Relaxed structures: Ca2Ta2O7

In Ca2Ta2O7, one Ca atom in 8 was replaced by Sr, Ag or Sb. All runs used one cell of 44 atoms, in which the atoms and the lattice relaxed.

Sr substituting for Ca in Ca2Ta2O7 (Fd-3m), 1 in 8, relaxed in r2SCAN:
{"group": "P2/m", "cell": {"a": 7.397, "b": 7.394, "c": 10.458, "beta": 90.04}, "sites": [["Ca", "1d", 0.5, 0, 0], ["Ca", "1f", 0, 0.5, 0.5], ["Ca", "1h", 0.5, 0.5, 0.5], ["Ca", "4o", 0.2543, 0.2504, 0.7473], ["O", "2m", 0.2502, 0, 0.5658], ["O", "2m", 0.2517, 0, 0.1847], ["O", "2m", 0.2634, 0, 0.867], ["O", "2n", 0.25, 0.5, 0.9328], ["O", "2n", 0.2506, 0.5, 0.6234], ["O", "2n", 0.2507, 0.5, 0.3184], ["O", "4o", 0.0577, 0.1921, 0.375], ["O", "4o", 0.0586, 0.3096, 0.1259], ["O", "4o", 0.4406, 0.3089, 0.1251], ["O", "4o", 0.4427, 0.1927, 0.3754], ["Sr", "1a", 0, 0, 0], ["Ta", "1b", 0, 0.5, 0], ["Ta", "1c", 0, 0, 0.5], ["Ta", "1e", 0.5, 0.5, 0], ["Ta", "1g", 0.5, 0, 0.5], ["Ta", "4o", 0.2504, 0.2506, 0.2509]]}

Sr substituting for Ca in Ca2Ta2O7 (Fd-3m), 1 in 8, relaxed in PBEsol:
{"group": "P2/m", "cell": {"a": 7.382, "b": 7.376, "c": 10.435, "beta": 90.06}, "sites": [["Ca", "1d", 0.5, 0, 0], ["Ca", "1f", 0, 0.5, 0.5], ["Ca", "1h", 0.5, 0.5, 0.5], ["Ca", "4o", 0.255, 0.2501, 0.7471], ["O", "2m", 0.2502, 0, 0.5663], ["O", "2m", 0.2514, 0, 0.1841], ["O", "2m", 0.2633, 0, 0.8671], ["O", "2n", 0.25, 0.5, 0.9325], ["O", "2n", 0.2506, 0.5, 0.3188], ["O", "2n", 0.2507, 0.5, 0.6234], ["O", "4o", 0.0573, 0.1925, 0.375], ["O", "4o", 0.0582, 0.3089, 0.1257], ["O", "4o", 0.4411, 0.3084, 0.1252], ["O", "4o", 0.4432, 0.1931, 0.3753], ["Sr", "1a", 0, 0, 0], ["Ta", "1b", 0, 0.5, 0], ["Ta", "1c", 0, 0, 0.5], ["Ta", "1e", 0.5, 0.5, 0], ["Ta", "1g", 0.5, 0, 0.5], ["Ta", "4o", 0.2502, 0.2506, 0.2508]]}

Ag substituting for Ca in Ca2Ta2O7 (Fd-3m), 1 in 8, spin-polarized, relaxed in r2SCAN:
{"group": "P2/m", "cell": {"a": 7.353, "b": 7.394, "c": 10.43, "beta": 90.5}, "sites": [["Ag", "1d", 0.5, 0, 0], ["Ca", "1a", 0, 0, 0], ["Ca", "1f", 0, 0.5, 0.5], ["Ca", "1h", 0.5, 0.5, 0.5], ["Ca", "4o", 0.2584, 0.253, 0.7513], ["O", "2m", 0.239, 0, 0.1875], ["O", "2m", 0.2512, 0, 0.5692], ["O", "2m", 0.2643, 0, 0.8834], ["O", "2n", 0.2457, 0.5, 0.3197], ["O", "2n", 0.2495, 0.5, 0.932], ["O", "2n", 0.2527, 0.5, 0.6271], ["O", "4o", 0.0542, 0.3063, 0.1246], ["O", "4o", 0.0555, 0.1929, 0.3756], ["O", "4o", 0.4405, 0.3129, 0.1281], ["O", "4o", 0.4422, 0.1926, 0.3754], ["Ta", "1b", 0, 0.5, 0], ["Ta", "1c", 0, 0, 0.5], ["Ta", "1e", 0.5, 0.5, 0], ["Ta", "1g", 0.5, 0, 0.5], ["Ta", "4o", 0.2479, 0.2504, 0.2504]]}

Ag substituting for Ca in Ca2Ta2O7 (Fd-3m), 1 in 8, spin-polarized, relaxed in PBEsol:
{"group": "P2/m", "cell": {"a": 7.336, "b": 7.38, "c": 10.408, "beta": 90.55}, "sites": [["Ag", "1d", 0.5, 0, 0], ["Ca", "1a", 0, 0, 0], ["Ca", "1f", 0, 0.5, 0.5], ["Ca", "1h", 0.5, 0.5, 0.5], ["Ca", "4o", 0.2598, 0.2533, 0.7517], ["O", "2m", 0.2383, 0, 0.1877], ["O", "2m", 0.2512, 0, 0.5697], ["O", "2m", 0.2652, 0, 0.884], ["O", "2n", 0.2456, 0.5, 0.3205], ["O", "2n", 0.2494, 0.5, 0.9314], ["O", "2n", 0.2529, 0.5, 0.6274], ["O", "4o", 0.0536, 0.3059, 0.1245], ["O", "4o", 0.0549, 0.1935, 0.3756], ["O", "4o", 0.4407, 0.3129, 0.1284], ["O", "4o", 0.4427, 0.1932, 0.3754], ["Ta", "1b", 0, 0.5, 0], ["Ta", "1c", 0, 0, 0.5], ["Ta", "1e", 0.5, 0.5, 0], ["Ta", "1g", 0.5, 0, 0.5], ["Ta", "4o", 0.2476, 0.2505, 0.2506]]}

Sb substituting for Ca in Ca2Ta2O7 (Fd-3m), 1 in 8, spin-polarized, relaxed in r2SCAN:
44
Lattice="0 5.2367 -5.2367 -0.0285 5.2165 5.2165 10.4501 -0.0285 -0.0285" pbc="T T T"
Ca 3.925 3.947 -3.912
O 0.002 5.242 -3.244
O 2.613 2.648 -2.65
O 9.844 2.59 -2.625
O 7.907 4.514 -2.558
O 2.594 5.847 -2.639
O 4.617 7.841 -2.622
O 5.139 5.132 -1.94
Ta 6.523 3.924 -1.35
Ca 9.121 6.486 -1.372
Ca 1.298 3.941 -1.339
Ta 3.892 6.534 -1.32
Ta 1.284 9.121 -1.302
O 2.593 7.841 -0.595
O 7.732 2.469 -0.507
O 10.433 5.224 -0.074
O 10.425 8.386 -0.05
O 8.401 10.413 -0.05
O 2.015 0.01 -0.01
O 5.264 0.089 -0.049
O 10.436 2.008 -0.032
O 3.203 5.199 -0.015
O 7.229 5.205 -0.023
O 5.211 7.254 -0.024
O 5.315 3.081 0.106
O 7.807 7.815 0.537
O 2.61 2.607 0.567
Sb 6.523 1.487 1.088
Ta 1.298 1.318 1.285
Ta 3.876 3.932 1.313
Ca 9.183 3.937 1.251
Ta 6.509 6.522 1.269
Ca 1.284 6.558 1.261
Ta 9.126 9.111 1.257
O 5.207 5.221 1.983
O 7.782 2.624 2.485
O 0.581 2.613 2.592
O 2.6 4.614 2.617
O 7.811 5.807 2.57
O 5.789 7.814 2.585
O 10.418 5.174 3.177
Ca 6.509 3.905 3.886
Ca 3.834 6.54 3.854
Ta 9.141 6.478 3.859

Sb substituting for Ca in Ca2Ta2O7 (Fd-3m), 1 in 8, spin-polarized, relaxed in PBEsol:
44
Lattice="0 5.2206 -5.2206 -0.0247 5.2027 5.2027 10.4264 -0.0247 -0.0247" pbc="T T T"
O 8.384 5.206 -5.227
Ca 3.909 3.93 -3.89
O 0.004 5.225 -3.227
O 2.605 2.633 -2.636
O 9.818 2.592 -2.616
O 7.882 4.525 -2.559
O 2.588 5.824 -2.628
O 4.634 7.799 -2.634
O 5.137 5.131 -1.953
Ca 9.109 6.462 -1.358
Ca 1.296 3.927 -1.33
Ta 6.509 3.916 -1.344
Ta 3.882 6.521 -1.316
Ta 1.284 9.104 -1.305
O 2.591 7.822 -0.587
O 7.724 2.485 -0.513
O 2.017 0.012 -0.011
O 5.245 0.071 -0.031
O 10.412 2.012 -0.029
O -0.013 5.232 -0.036
O 3.2 5.188 -0.019
O 7.22 5.196 -0.023
O 5.202 7.239 -0.026
O 10.402 8.362 -0.047
O 5.294 3.085 0.087
O 7.792 7.801 0.535
O 2.606 2.601 0.56
Sb 6.509 1.456 1.116
Ta 1.296 1.317 1.28
Ta 3.88 3.917 1.303
Ca 9.16 3.924 1.254
Ca 1.284 6.543 1.257
Ta 6.497 6.507 1.268
Ta 9.112 9.091 1.254
O 5.198 5.208 1.99
O 7.773 2.603 2.501
O 0.575 2.608 2.585
O 2.601 4.601 2.609
O 7.796 5.785 2.567
O 5.774 7.798 2.579
O 10.393 5.166 3.174
Ca 6.497 3.89 3.885
Ca 3.834 6.521 3.851
Ta 9.113 6.472 3.858
